Relaxed structures from a DFT study of B on O's site in LiNbO3 (R3c)

They can include metastable forms and reference structures, such as a clean host or a free molecule. Learned potentials proposed many of the starting structures, and made any amorphous part.

A periodic cell (BLi16Nb16O47, charge -3), relaxed in r2SCAN:
80
Lattice="-5.1376 -8.8986 0 -10.2753 0 0 -5.1376 -2.9662 -9.2559" pbc="T T T"
Li -12.859 -7.429 -9.185
Li -15.434 -3.051 -9.204
Nb -17.924 -10.388 -8.552
Nb -12.892 -10.43 -8.641
Nb -15.364 -6 -8.553
Nb -10.274 -5.926 -8.531
O -6.748 -2.866 -7.754
O -14.54 -10.565 -7.673
O -9.333 -10.597 -7.718
O -12.116 -8.862 -7.721
O -9.255 -7.308 -7.683
O -6.808 -6.121 -7.684
O -14.732 -4.422 -7.723
O -9.569 -4.399 -7.653
O -11.855 -2.886 -7.662
O -17.255 -8.852 -7.641
O -14.361 -7.31 -7.618
O -11.908 -6.17 -7.625
Li -10.131 -8.967 -7.221
Li -15.366 -8.864 -6.906
Li -12.922 -4.547 -6.915
Li -7.652 -4.464 -6.934
Nb -12.646 -7.643 -6.162
Nb -7.692 -7.385 -6.233
Nb -10.288 -2.951 -6.216
Nb -5.207 -2.856 -6.247
B -11.247 -10.071 -5.626
O -8.378 -5.835 -5.372
O -16.141 -10.329 -5.337
O -13.928 -8.824 -5.323
O -8.626 -8.713 -5.311
O -16.295 -7.564 -5.324
O -13.461 -5.992 -5.324
O -11.245 -4.33 -5.342
O -6.179 -4.328 -5.343
O -13.711 -3.177 -5.328
O -8.645 -3.122 -5.308
O -11.076 -7.27 -5.197
Li -15.363 -5.915 -4.721
Li -2.649 -1.513 -4.591
Li -10.161 -5.809 -4.528
Li -7.889 -1.494 -4.436
Nb -10.406 -8.99 -4.147
Nb -12.896 -4.475 -4.018
Nb -15.429 -8.879 -3.9
Nb -7.651 -4.44 -3.923
O -4.287 -4.655 -3.062
O -9.365 -4.588 -3.067
O -4.138 -1.347 -3.06
O -6.828 -9.056 -3.035
O -14.711 -7.372 -3.009
O -9.576 -7.261 -3.014
O -11.891 -5.758 -2.966
O -6.731 -5.831 -3.01
O -12.176 -2.929 -3.044
O -7.018 -2.907 -2.993
O -9.326 -1.373 -3.002
O -12 -9.057 -2.944
Li -7.76 -7.439 -2.373
Li -5.114 -2.929 -2.382
Li -12.826 -7.397 -2.291
Li -10.314 -3.011 -2.236
Nb -10.246 -6.015 -1.713
Nb -2.604 -1.535 -1.682
Nb -5.134 -5.923 -1.604
Nb -7.691 -1.433 -1.597
O -11.216 -1.683 -0.755
O -8.41 -8.852 -0.74
O -13.558 -8.832 -0.704
O -11.272 -7.315 -0.708
O -6.105 -7.308 -0.738
O -13.74 -6.09 -0.699
O -8.584 -6.095 -0.71
O -10.893 -4.384 -0.737
O -5.834 -4.411 -0.699
O -3.593 -2.873 -0.745
O -8.667 -2.838 -0.713
O -6.032 -1.664 -0.668
Li -12.765 -4.421 -0.033
Li -5.138 -0.016 -0.004

A periodic cell (BLi16Nb16O47, charge -1), relaxed in r2SCAN:
80
Lattice="-5.1376 -8.8986 0 -10.2753 0 0 -5.1376 -2.9662 -9.2559" pbc="T T T"
Li -5.133 -2.942 -9.081
Nb -15.399 -5.92 -8.563
Nb -18.044 -10.365 -8.535
Nb -12.865 -10.366 -8.545
Nb -10.292 -5.897 -8.535
O -6.84 -6.213 -7.769
O -14.573 -10.528 -7.689
O -12.136 -8.822 -7.686
O -14.406 -7.311 -7.693
O -9.324 -7.286 -7.661
O -14.709 -4.423 -7.684
O -9.568 -4.377 -7.675
O -11.879 -2.849 -7.7
O -9.386 -10.59 -7.568
O -17.308 -8.847 -7.646
O -11.957 -6.084 -7.644
O -6.79 -2.762 -7.521
Li -7.69 -4.517 -7.143
Li -15.424 -8.88 -6.96
Li -10.265 -8.878 -7.034
Li -12.894 -4.4 -6.895
Nb -12.858 -7.413 -6.257
Nb -7.732 -7.447 -6.262
Nb -10.336 -2.937 -6.28
Nb -5.292 -3.116 -6.05
O -6.154 -4.817 -5.704
O -13.91 -8.76 -5.396
O -8.768 -8.836 -5.39
O -11.191 -7.747 -5.37
O -8.431 -5.913 -5.382
O -11.279 -4.346 -5.403
O -16.127 -10.328 -5.328
O -16.36 -7.631 -5.33
O -13.506 -5.917 -5.322
O -13.698 -3.181 -5.293
O -8.721 -3.164 -5.317
Li -13.168 -10.336 -4.734
Li -15.355 -6.045 -4.603
Li -10.257 -5.877 -4.586
Li -2.615 -1.511 -4.63
B -6.153 -2.484 -4.254
Nb -7.499 -4.429 -4.222
Nb -12.816 -4.366 -3.954
Nb -15.44 -8.875 -3.898
Nb -10.245 -8.893 -3.896
O -11.773 -5.785 -3.098
O -6.599 -5.722 -3.077
O -9.219 -4.679 -3.061
O -6.858 -2.696 -3.088
O -9.257 -1.347 -3.068
O -11.929 -9.011 -2.999
O -6.814 -9.015 -2.998
O -9.543 -7.392 -3.031
O -14.712 -7.348 -3.04
O -4.163 -4.61 -2.986
O -12.083 -2.866 -3.013
O -4.082 -1.335 -2.977
Li -10.149 -3.03 -2.395
Li -12.767 -7.306 -2.285
Li -7.684 -7.322 -2.286
Li -4.968 -2.975 -2.158
Nb -10.222 -5.837 -1.691
Nb -5.156 -5.903 -1.611
Nb -2.524 -1.469 -1.584
Nb -7.707 -1.397 -1.577
O -10.923 -4.311 -0.805
O -8.658 -2.821 -0.763
O -13.575 -8.784 -0.722
O -8.367 -8.842 -0.68
O -6.121 -7.274 -0.709
O -11.278 -7.198 -0.75
O -13.758 -6.079 -0.69
O -8.581 -6.109 -0.721
O -5.82 -4.335 -0.741
O -3.543 -2.823 -0.703
O -11.145 -1.585 -0.664
O -6.032 -1.608 -0.687
Li -10.302 -8.782 -0.037
Li -7.714 -4.457 -0.033
Li -12.787 -4.442 -0.043

A periodic cell (BLi16Nb16O47, charge +3), relaxed in r2SCAN:
80
Lattice="-5.1376 -8.8986 0 -10.2753 0 0 -5.1376 -2.9662 -9.2559" pbc="T T T"
Li -12.819 -7.45 -9.228
Li -10.228 -3.003 -9.233
Nb -17.784 -10.337 -8.641
Nb -15.375 -5.969 -8.605
Nb -12.906 -10.385 -8.508
Nb -10.31 -5.878 -8.531
Li -10.359 -8.77 -8.175
O -17.267 -8.815 -7.682
O -12.229 -8.795 -7.706
O -9.271 -7.263 -7.682
O -14.707 -4.321 -7.727
O -14.56 -10.559 -7.627
O -14.468 -7.259 -7.61
O -11.948 -6.119 -7.618
O -6.81 -6.03 -7.606
O -9.612 -4.352 -7.648
O -11.897 -2.84 -7.618
O -6.718 -2.733 -7.463
O -9.326 -10.319 -7.435
Li -15.414 -8.905 -6.858
Li -12.799 -4.471 -6.904
Li -7.792 -4.35 -6.907
Nb -7.662 -7.264 -6.347
Nb -5.123 -3.203 -6.282
Nb -12.838 -7.45 -6.197
Nb -10.315 -2.981 -6.189
B -9.488 -9.888 -6.145
O -8.735 -8.95 -5.497
O -16.117 -10.336 -5.306
O -13.874 -8.791 -5.336
O -11.187 -7.699 -5.296
O -16.381 -7.619 -5.33
O -13.525 -5.902 -5.324
O -8.441 -5.918 -5.298
O -11.291 -4.35 -5.321
O -13.744 -3.185 -5.324
O -8.625 -3.182 -5.31
O -6.154 -4.367 -5.25
Li -10.321 -5.96 -4.666
Li -15.397 -5.999 -4.577
Li -12.782 -1.589 -4.476
Li -7.949 -1.505 -4.501
Nb -15.476 -8.905 -3.906
Nb -10.275 -8.865 -3.856
Nb -12.864 -4.478 -3.89
Nb -7.734 -4.454 -3.868
O -11.97 -9.163 -3.077
O -6.862 -9.088 -3.02
O -14.763 -7.358 -3.041
O -9.56 -7.368 -3.03
O -11.871 -5.849 -2.998
O -6.781 -5.834 -2.973
O -9.442 -4.613 -2.993
O -4.269 -4.645 -3.012
O -12.186 -2.928 -3.01
O -7.058 -2.929 -2.998
O -4.172 -1.384 -3.05
O -9.306 -1.341 -2.997
Li -12.888 -7.438 -2.395
Li -10.32 -2.908 -2.367
Li -5.148 -2.974 -2.291
Li -7.728 -7.444 -2.248
Nb -5.172 -5.955 -1.647
Nb -10.264 -5.858 -1.633
Nb -7.734 -1.468 -1.573
Nb -2.597 -1.503 -1.581
O -13.543 -8.844 -0.67
O -8.368 -8.841 -0.671
O -11.246 -7.333 -0.738
O -8.643 -6.134 -0.707
O -11.004 -4.407 -0.652
O -8.71 -2.872 -0.692
O -3.601 -2.842 -0.717
O -11.189 -1.681 -0.718
O -6.052 -1.667 -0.707
O -6.109 -7.275 -0.612
O -13.81 -6.152 -0.64
O -5.801 -4.458 -0.629
Li -15.433 -8.93 -0.137
Li -2.665 -4.449 -0.065

A periodic cell (BLi16Nb16O47, charge -2, atomic moments summing to 0.9 μB), relaxed in r2SCAN:
80
Lattice="-5.1376 -8.8986 0 -10.2753 0 0 -5.1376 -2.9662 -9.2559" pbc="T T T"
Li -5.133 -2.931 -9.077
Nb -12.85 -10.412 -8.591
Nb -15.397 -5.917 -8.559
Nb -10.278 -5.933 -8.588
Nb -18.044 -10.358 -8.532
O -6.84 -6.215 -7.771
O -14.582 -10.511 -7.686
O -14.413 -7.306 -7.693
O -9.316 -7.308 -7.663
O -14.7 -4.426 -7.677
O -11.888 -2.845 -7.704
O -9.388 -10.585 -7.568
O -17.298 -8.851 -7.636
O -12.178 -8.854 -7.631
O -11.954 -6.074 -7.621
O -9.594 -4.391 -7.637
O -6.779 -2.792 -7.537
Li -7.695 -4.532 -7.181
Li -15.408 -8.878 -6.951
Li -10.286 -8.886 -7.037
Li -12.877 -4.397 -6.894
Nb -12.813 -7.4 -6.299
Nb -7.747 -7.449 -6.259
Nb -10.296 -2.937 -6.328
Nb -5.298 -3.119 -6.048
O -6.155 -4.82 -5.702
O -8.764 -8.845 -5.382
O -13.92 -8.704 -5.353
O -11.172 -7.749 -5.365
O -8.437 -5.907 -5.387
O -11.283 -4.299 -5.372
O -16.13 -10.328 -5.32
O -16.38 -7.624 -5.33
O -13.518 -5.907 -5.3
O -13.712 -3.173 -5.298
O -8.713 -3.144 -5.305
Li -13.148 -10.309 -4.758
Li -15.354 -6.069 -4.613
Li -10.247 -5.82 -4.579
Li -2.605 -1.528 -4.632
B -6.153 -2.489 -4.252
Nb -7.498 -4.424 -4.227
Nb -12.826 -4.414 -4.001
Nb -15.429 -8.913 -3.948
Nb -10.242 -8.886 -3.885
O -11.773 -5.798 -3.092
O -6.613 -5.711 -3.077
O -9.233 -4.679 -3.069
O -6.848 -2.7 -3.08
O -9.244 -1.363 -3.068
O -11.931 -9.008 -2.997
O -6.824 -9.011 -2.991
O -14.757 -7.362 -3.002
O -9.533 -7.393 -3.021
O -4.176 -4.586 -2.964
O -12.114 -2.886 -2.989
O -4.098 -1.337 -2.979
Li -10.165 -3.04 -2.429
Li -12.775 -7.314 -2.28
Li -7.664 -7.322 -2.283
Li -4.957 -2.972 -2.16
Nb -5.12 -5.904 -1.657
Nb -10.223 -5.84 -1.687
Nb -2.479 -1.468 -1.636
Nb -7.716 -1.401 -1.577
O -10.925 -4.314 -0.801
O -8.655 -2.83 -0.757
O -13.58 -8.788 -0.718
O -8.381 -8.849 -0.67
O -11.276 -7.205 -0.748
O -6.134 -7.231 -0.668
O -13.738 -6.078 -0.689
O -8.587 -6.102 -0.722
O -5.833 -4.337 -0.725
O -3.553 -2.78 -0.675
O -11.126 -1.584 -0.662
O -6.045 -1.597 -0.685
Li -12.795 -4.419 -0.051
Li -10.297 -8.788 -0.042
Li -7.702 -4.471 -0.03

A periodic cell (BLi16Nb16O47, atomic moments summing to 0.8 μB), relaxed in r2SCAN:
80
Lattice="-5.1376 -8.8986 0 -10.2753 0 0 -5.1376 -2.9662 -9.2559" pbc="T T T"
Li -5.132 -2.946 -9.109
Nb -15.404 -5.932 -8.571
Nb -18.036 -10.363 -8.518
Nb -12.861 -10.358 -8.545
Nb -10.286 -5.9 -8.529
O -6.837 -6.216 -7.772
O -14.544 -10.528 -7.673
O -12.142 -8.827 -7.68
O -14.403 -7.308 -7.695
O -9.318 -7.292 -7.666
O -14.71 -4.424 -7.69
O -9.57 -4.379 -7.668
O -11.855 -2.84 -7.691
O -9.38 -10.595 -7.566
O -17.294 -8.847 -7.64
O -11.951 -6.086 -7.639
O -6.754 -2.779 -7.561
Li -7.681 -4.521 -7.159
Li -10.265 -8.874 -7.025
Li -15.412 -8.877 -6.946
Li -12.878 -4.405 -6.91
Nb -7.732 -7.455 -6.267
Nb -12.861 -7.404 -6.257
Nb -10.319 -2.941 -6.265
Nb -5.267 -3.132 -6.105
O -6.16 -4.82 -5.694
O -8.768 -8.834 -5.387
O -13.925 -8.736 -5.388
O -11.196 -7.76 -5.366
O -8.453 -5.917 -5.387
O -11.266 -4.326 -5.383
O -16.114 -10.333 -5.322
O -16.372 -7.631 -5.317
O -13.494 -5.902 -5.321
O -13.732 -3.188 -5.306
O -8.648 -3.125 -5.347
Li -13.193 -10.291 -4.696
Li -15.351 -6.043 -4.61
Li -10.268 -5.871 -4.584
Li -2.618 -1.513 -4.639
B -6.158 -2.463 -4.256
Nb -7.547 -4.488 -4.213
Nb -15.449 -8.869 -3.894
Nb -10.234 -8.867 -3.884
Nb -12.824 -4.382 -3.93
O -11.784 -5.783 -3.091
O -6.61 -5.709 -3.073
O -9.234 -4.678 -3.089
O -6.845 -2.711 -3.127
O -9.248 -1.342 -3.066
O -11.929 -9.018 -3.001
O -6.83 -9.024 -3.004
O -9.535 -7.373 -3.021
O -14.723 -7.343 -3.033
O -4.179 -4.605 -2.981
O -12.106 -2.87 -3.021
O -4.115 -1.358 -3.003
Li -10.156 -3.023 -2.407
Li -12.773 -7.317 -2.285
Li -7.676 -7.327 -2.281
Li -4.971 -2.975 -2.125
Nb -10.225 -5.855 -1.668
Nb -5.141 -5.904 -1.593
Nb -2.532 -1.46 -1.585
Nb -7.716 -1.385 -1.572
O -10.921 -4.316 -0.81
O -8.662 -2.82 -0.77
O -13.566 -8.783 -0.706
O -8.38 -8.835 -0.688
O -6.121 -7.275 -0.715
O -11.271 -7.204 -0.747
O -13.751 -6.082 -0.679
O -8.571 -6.104 -0.725
O -5.819 -4.343 -0.734
O -3.55 -2.817 -0.705
O -11.157 -1.593 -0.673
O -6.04 -1.626 -0.701
Li -10.301 -8.801 -0.036
Li -12.795 -4.429 -0.04
Li -7.708 -4.442 -0.033

A periodic cell (BLi16Nb16O47, charge +2, atomic moments summing to 0.9 μB), relaxed in r2SCAN:
80
Lattice="-5.1376 -8.8986 0 -10.2753 0 0 -5.1376 -2.9662 -9.2559" pbc="T T T"
Li -12.835 -7.444 -9.228
Li -10.235 -2.989 -9.218
Nb -17.821 -10.372 -8.646
Nb -15.405 -6.009 -8.628
Nb -12.904 -10.379 -8.513
Nb -10.309 -5.874 -8.532
Li -10.347 -8.775 -8.186
O -17.301 -8.806 -7.667
O -12.213 -8.801 -7.697
O -9.282 -7.256 -7.684
O -14.701 -4.297 -7.725
O -14.557 -10.563 -7.627
O -14.453 -7.267 -7.615
O -11.947 -6.117 -7.618
O -6.814 -6.007 -7.601
O -9.607 -4.354 -7.646
O -11.898 -2.856 -7.608
O -6.722 -2.732 -7.466
O -9.348 -10.289 -7.386
Li -15.43 -8.904 -6.88
Li -12.819 -4.481 -6.912
Li -7.784 -4.363 -6.896
Nb -7.639 -7.287 -6.376
Nb -5.113 -3.212 -6.302
Nb -12.846 -7.448 -6.2
Nb -10.323 -2.982 -6.192
B -9.518 -9.85 -6.098
O -8.74 -8.917 -5.461
O -16.126 -10.343 -5.306
O -13.873 -8.799 -5.339
O -11.2 -7.68 -5.292
O -16.359 -7.625 -5.334
O -13.533 -5.899 -5.323
O -8.427 -5.9 -5.301
O -11.283 -4.36 -5.316
O -6.138 -4.363 -5.258
O -13.739 -3.182 -5.314
O -8.624 -3.17 -5.325
Li -10.302 -5.973 -4.663
Li -15.405 -5.998 -4.59
Li -12.792 -1.586 -4.475
Li -7.946 -1.512 -4.491
Nb -15.477 -8.902 -3.91
Nb -10.285 -8.886 -3.863
Nb -12.86 -4.478 -3.891
Nb -7.76 -4.48 -3.905
O -11.987 -9.132 -3.087
O -6.866 -9.089 -3.023
O -14.762 -7.361 -3.039
O -9.56 -7.372 -3.036
O -11.877 -5.853 -2.994
O -6.768 -5.835 -2.984
O -9.434 -4.594 -2.995
O -4.261 -4.646 -3.003
O -12.182 -2.928 -3.008
O -7.071 -2.914 -3.006
O -4.177 -1.393 -3.038
O -9.316 -1.342 -3
Li -12.891 -7.443 -2.372
Li -7.727 -7.444 -2.257
Li -5.161 -2.98 -2.3
Li -10.314 -2.922 -2.346
Nb -5.189 -5.953 -1.653
Nb -10.245 -5.892 -1.655
Nb -7.716 -1.5 -1.594
Nb -2.593 -1.503 -1.576
O -13.524 -8.835 -0.692
O -8.376 -8.849 -0.669
O -11.233 -7.285 -0.654
O -8.61 -6.143 -0.717
O -10.985 -4.387 -0.67
O -3.589 -2.853 -0.714
O -8.69 -2.848 -0.675
O -11.184 -1.665 -0.725
O -6.03 -1.659 -0.715
O -6.105 -7.289 -0.615
O -13.831 -6.153 -0.632
O -5.812 -4.454 -0.634
Li -2.648 -4.469 -0.069
Li -10.272 -0.05 -0.141

A periodic cell (BLi16Nb16O47, charge +5), relaxed in r2SCAN:
80
Lattice="-5.1376 -8.8986 0 -10.2753 0 0 -5.1376 -2.9662 -9.2559" pbc="T T T"
Li -7.751 -7.464 -9.217
Nb -12.885 -10.221 -9.148
Nb -17.979 -10.382 -8.552
Nb -10.184 -5.961 -8.591
Nb -15.509 -5.971 -8.546
O -9.379 -10.624 -7.67
O -17.274 -8.849 -7.687
O -9.263 -7.338 -7.677
O -11.943 -6.14 -7.693
O -14.909 -4.287 -7.678
O -11.694 -2.792 -7.72
O -12.186 -8.946 -7.615
O -14.437 -7.218 -7.617
O -6.86 -6.127 -7.613
O -9.567 -4.441 -7.649
O -13.66 -10.73 -7.338
Li -12.778 -4.385 -7.189
Li -10.264 -8.939 -7.102
Li -15.438 -8.82 -6.879
Li -7.829 -4.666 -6.71
B -12.764 -9.844 -6.563
Nb -7.72 -7.515 -6.25
Nb -12.772 -7.21 -6.278
Nb -10.239 -3.05 -6.231
Nb -5.093 -3.047 -6.239
O -11.572 -10.495 -5.89
O -13.533 -9.001 -5.622
O -15.957 -10.318 -5.45
O -8.793 -8.862 -5.379
O -16.284 -7.697 -5.373
O -11.323 -4.32 -5.356
O -6.169 -4.341 -5.384
O -11.17 -7.554 -5.324
O -13.584 -5.83 -5.329
O -8.336 -6.023 -5.246
O -8.645 -3.33 -5.241
O -13.809 -3.058 -5.24
Li -5.206 -6.008 -4.689
Li -10.231 -5.883 -4.676
Li -17.965 -10.35 -4.645
Li -7.729 -1.663 -4.36
Nb -15.4 -8.962 -3.938
Nb -10.27 -8.794 -3.892
Nb -12.86 -4.42 -3.928
Nb -7.695 -4.494 -3.848
O -11.942 -9.157 -3.092
O -6.776 -9.125 -3.065
O -14.69 -7.417 -3.103
Li -7.676 -7.442 -3.15
O -9.243 -1.404 -3.06
O -4.154 -1.322 -3.057
O -9.584 -7.358 -2.969
O -6.658 -5.882 -3.025
O -11.896 -5.832 -3.035
O -9.396 -4.673 -3.013
O -4.237 -4.617 -2.998
O -6.995 -2.959 -3
O -12.154 -2.906 -3.022
Li -12.879 -7.52 -2.336
Li -10.241 -2.948 -2.335
Li -5.141 -2.912 -2.334
Nb -10.46 -5.859 -1.668
Nb -5.06 -5.907 -1.675
Nb -2.581 -1.533 -1.655
Nb -7.701 -1.525 -1.597
O -3.566 -2.884 -0.751
O -13.42 -8.841 -0.731
O -8.478 -8.847 -0.669
O -11.182 -7.288 -0.702
O -13.699 -6.167 -0.748
O -8.646 -5.896 -0.721
O -5.808 -4.508 -0.671
O -11.039 -4.344 -0.704
O -8.77 -2.785 -0.677
O -6.027 -1.764 -0.721
O -11.246 -1.608 -0.688
O -6.033 -7.392 -0.644
Li -10.11 -0.075 -0.146
Li -5.271 -0.101 -0.124
Li -7.703 -4.278 -0.004

A periodic cell (BLi16Nb16O47, charge +4, atomic moments summing to 0.9 μB), relaxed in r2SCAN:
80
Lattice="-5.1376 -8.8986 0 -10.2753 0 0 -5.1376 -2.9662 -9.2559" pbc="T T T"
Nb -12.89 -10.238 -9.153
Li -7.753 -7.444 -9.231
Nb -17.979 -10.377 -8.555
Nb -15.509 -5.958 -8.552
Nb -10.183 -5.986 -8.626
O -9.379 -10.616 -7.665
O -17.271 -8.848 -7.686
O -9.254 -7.344 -7.665
O -11.959 -6.114 -7.69
O -14.892 -4.286 -7.671
O -11.706 -2.787 -7.718
O -12.185 -8.928 -7.593
O -14.448 -7.219 -7.622
O -6.86 -6.116 -7.619
O -9.591 -4.44 -7.63
O -13.628 -10.749 -7.328
Li -12.773 -4.382 -7.171
Li -10.264 -8.926 -7.1
Li -15.446 -8.803 -6.882
Li -7.834 -4.656 -6.723
B -12.76 -9.839 -6.552
Nb -7.726 -7.507 -6.252
Nb -12.762 -7.209 -6.308
Nb -10.227 -3.067 -6.244
Nb -5.091 -3.043 -6.238
O -11.563 -10.483 -5.871
O -13.547 -9.011 -5.612
O -15.964 -10.316 -5.467
O -8.786 -8.86 -5.376
O -16.28 -7.683 -5.385
O -11.327 -4.309 -5.351
O -6.176 -4.34 -5.393
O -11.17 -7.559 -5.323
O -13.598 -5.852 -5.322
O -8.341 -6.017 -5.247
O -8.647 -3.325 -5.224
O -13.813 -3.053 -5.237
Li -17.954 -10.356 -4.661
Li -5.203 -6.005 -4.674
Li -10.239 -5.884 -4.67
Li -7.735 -1.665 -4.355
Nb -15.387 -8.968 -3.971
Nb -12.867 -4.452 -3.951
Nb -10.273 -8.801 -3.892
Nb -7.694 -4.496 -3.844
O -11.95 -9.157 -3.092
O -6.765 -9.127 -3.099
Li -7.673 -7.457 -3.101
O -14.695 -7.425 -3.097
O -9.246 -1.41 -3.065
O -4.163 -1.331 -3.074
O -9.585 -7.364 -2.969
O -11.875 -5.853 -3.042
O -6.666 -5.89 -3.025
O -9.388 -4.676 -3.004
O -4.257 -4.622 -2.995
O -12.163 -2.953 -2.968
O -6.993 -2.96 -2.999
Li -12.879 -7.514 -2.343
Li -10.237 -2.96 -2.335
Li -5.133 -2.919 -2.327
Nb -10.463 -5.864 -1.663
Nb -5.051 -5.908 -1.686
Nb -2.54 -1.549 -1.701
Nb -7.706 -1.519 -1.595
O -13.436 -8.836 -0.733
O -8.462 -8.824 -0.705
O -11.185 -7.302 -0.696
O -13.688 -6.158 -0.747
O -8.662 -5.894 -0.707
O -5.815 -4.498 -0.661
O -11.042 -4.344 -0.701
O -8.767 -2.794 -0.683
O -3.591 -2.835 -0.717
O -6.046 -1.749 -0.719
O -11.218 -1.599 -0.686
O -6.023 -7.381 -0.638
Li -10.116 -0.062 -0.153
Li -5.244 -0.112 -0.121
Li -7.707 -4.284 -0.006

A periodic cell (BLi16Nb16O47, charge +5), relaxed in r2SCAN:
80
Lattice="-5.1376 -8.8986 0 -10.2753 0 0 -5.1376 -2.9662 -9.2559" pbc="T T T"
Li -12.792 -7.446 -9.185
Li -10.194 -3.005 -9.177
Nb -17.85 -10.573 -8.871
Nb -15.379 -6.079 -8.678
Nb -12.907 -10.37 -8.485
Nb -10.308 -5.886 -8.501
Li -10.366 -8.831 -8.081
O -12.223 -8.804 -7.667
O -14.605 -4.473 -7.68
O -11.884 -2.869 -7.654
O -14.564 -10.564 -7.606
O -14.49 -7.308 -7.608
O -9.266 -7.266 -7.634
O -11.955 -6.158 -7.613
O -6.794 -5.987 -7.574
O -9.614 -4.369 -7.62
O -6.654 -2.699 -7.462
O -9.346 -10.403 -7.312
O -17.668 -9.09 -7.318
Li -12.724 -4.543 -6.892
Li -7.786 -4.234 -6.949
Li -15.436 -8.94 -6.805
B -8.539 -9.551 -6.616
Nb -5.037 -3.319 -6.435
Nb -7.645 -7.123 -6.327
Nb -12.848 -7.458 -6.187
Nb -10.344 -2.956 -6.189
O -8.767 -8.98 -5.406
O -16.148 -10.338 -5.28
O -13.895 -8.784 -5.323
O -11.194 -7.719 -5.253
O -16.388 -7.603 -5.331
O -13.525 -5.901 -5.32
O -11.339 -4.326 -5.33
O -6.157 -4.35 -5.31
O -8.647 -3.18 -5.306
O -13.833 -3.114 -5.272
O -8.508 -5.906 -5.221
Li -10.41 -5.923 -4.712
Li -15.38 -5.977 -4.583
Li -8.002 -1.488 -4.534
Li -2.573 -1.585 -4.395
Nb -15.5 -8.882 -3.9
Nb -12.867 -4.461 -3.889
Nb -7.716 -4.448 -3.913
Nb -10.219 -8.777 -3.814
O -11.921 -9.145 -3.053
O -6.849 -9.087 -2.956
O -14.784 -7.356 -3.014
O -11.841 -5.829 -3.011
O -6.781 -5.801 -2.984
O -4.265 -4.658 -2.996
O -12.213 -2.925 -2.988
O -7.014 -2.899 -3.031
O -4.176 -1.358 -3.039
O -9.295 -1.316 -3.005
O -9.523 -7.335 -2.929
O -9.413 -4.559 -2.937
Li -12.872 -7.44 -2.672
Li -10.347 -2.84 -2.463
Li -5.089 -2.981 -2.309
Li -7.67 -7.429 -2.183
Nb -10.221 -5.806 -1.654
Nb -7.684 -1.579 -1.658
Nb -5.185 -5.919 -1.634
Nb -2.625 -1.501 -1.554
O -13.621 -8.911 -0.691
O -11.237 -7.32 -0.699
O -8.666 -6.102 -0.65
O -8.727 -2.914 -0.717
O -3.651 -2.842 -0.715
O -11.209 -1.726 -0.698
O -6.094 -1.647 -0.665
O -8.363 -8.844 -0.629
O -6.165 -7.246 -0.64
O -13.846 -6.168 -0.564
O -11.114 -4.481 -0.573
O -5.81 -4.437 -0.626
Li -15.535 -8.927 -0.506
Li -2.765 -4.46 -0.171

A periodic cell (BLi16Nb16O47, charge +5), relaxed in r2SCAN:
80
Lattice="-5.1376 -8.8986 0 -10.2753 0 0 -5.1376 -2.9662 -9.2559" pbc="T T T"
Li -10.245 -2.992 -9.194
Nb -15.524 -5.922 -8.76
Nb -17.834 -10.341 -8.619
Nb -12.882 -10.369 -8.522
Nb -10.31 -5.888 -8.508
Li -10.369 -8.778 -8.294
O -14.549 -10.552 -7.655
O -17.349 -8.797 -7.671
O -14.67 -4.466 -7.653
O -12.207 -8.79 -7.649
O -14.661 -7.357 -7.646
O -9.308 -7.271 -7.648
O -6.836 -6.011 -7.636
O -9.623 -4.341 -7.646
O -11.896 -2.808 -7.606
O -6.674 -2.784 -7.599
O -11.929 -6.169 -7.528
O -9.377 -10.272 -7.364
Li -15.572 -9.007 -6.891
Li -12.741 -4.456 -6.895
Li -7.797 -4.345 -6.934
Nb -13.223 -7.386 -6.478
Nb -5.115 -3.278 -6.372
Nb -7.665 -7.237 -6.319
B -9.626 -9.672 -6.163
Nb -10.272 -2.961 -6.213
O -10.748 -10.081 -5.465
O -8.834 -8.803 -5.433
O -13.525 -5.887 -5.359
O -16.066 -10.29 -5.339
O -13.779 -8.747 -5.307
O -16.376 -7.605 -5.342
O -8.445 -5.868 -5.309
O -6.154 -4.373 -5.308
O -11.304 -4.284 -5.32
O -13.807 -3.11 -5.329
O -8.592 -3.148 -5.33
Li -12.871 -10.347 -4.653
Li -5.146 -5.979 -4.574
Li -12.712 -1.569 -4.572
Li -10.226 -5.717 -4.522
Nb -15.457 -8.914 -3.907
Nb -12.875 -4.442 -3.916
Nb -7.721 -4.4 -3.878
Nb -10.25 -8.992 -3.7
O -14.769 -7.34 -3.052
O -9.626 -7.334 -3.1
O -11.871 -5.818 -3.053
O -6.863 -9.099 -3.044
O -11.98 -9.049 -3.033
O -6.781 -5.796 -3.001
O -9.426 -4.613 -3.01
O -4.286 -4.619 -3.043
O -12.212 -2.896 -3.014
O -7.04 -2.874 -3.009
O -9.301 -1.324 -2.973
O -4.217 -1.461 -2.897
Li -10.319 -2.938 -2.546
Li -12.899 -7.383 -2.402
Li -7.705 -7.415 -2.305
Li -5.202 -3.042 -2.203
Nb -5.158 -5.93 -1.705
Nb -10.277 -5.903 -1.648
Nb -2.598 -1.496 -1.559
Nb -7.761 -1.466 -1.547
O -8.375 -8.833 -0.701
O -11.277 -7.299 -0.716
O -8.663 -6.117 -0.716
O -11.048 -4.385 -0.719
O -5.761 -4.407 -0.66
O -8.706 -2.891 -0.667
O -6.08 -1.669 -0.677
O -11.136 -1.602 -0.707
O -13.578 -8.859 -0.61
O -6.16 -7.198 -0.649
O -13.841 -6.171 -0.648
O -3.542 -2.825 -0.641
Li -5.2 -8.81 -0.295
Li -7.653 -4.49 -0.231
Li -2.696 -4.498 -0.052
